Relaxed structures: Ga2SeS

In a sheet of Ga2SeS, every Ga atom was replaced by Al or In. Each began in the structure of Ga2SeS, and the atoms and the in-plane lattice relaxed within its symmetry.

A sheet of Ga2SeS, relaxed in PBEsol (GPAW):
4
Lattice="3.6709 0 0 -1.8354 3.1791 0 0 0 17.7344" pbc="T T F"
S 1.835 1.06 6.502
Ga 0 2.119 7.562
Ga 0 2.119 10.006
Se 1.835 1.06 11.229

A sheet of In2SeS, relaxed in PBEsol (GPAW):
4
Lattice="3.9083 0 0 -1.9542 3.3847 0 0 0 18.2979" pbc="T T F"
S 1.954 1.128 6.522
In 0 2.256 7.671
In 0 2.256 10.439
Se 1.954 1.128 11.769

A sheet of Al2SeS, held on the lattice of Ga2SeS, relaxed in PBEsol (GPAW):
4
Lattice="3.6709 0 0 -1.8355 3.1791 0 0 0 17.7344" pbc="T T F"
S 1.835 1.06 6.47
Al 0 2.119 7.487
Al 0 2.119 10.07
Se 1.835 1.06 11.272
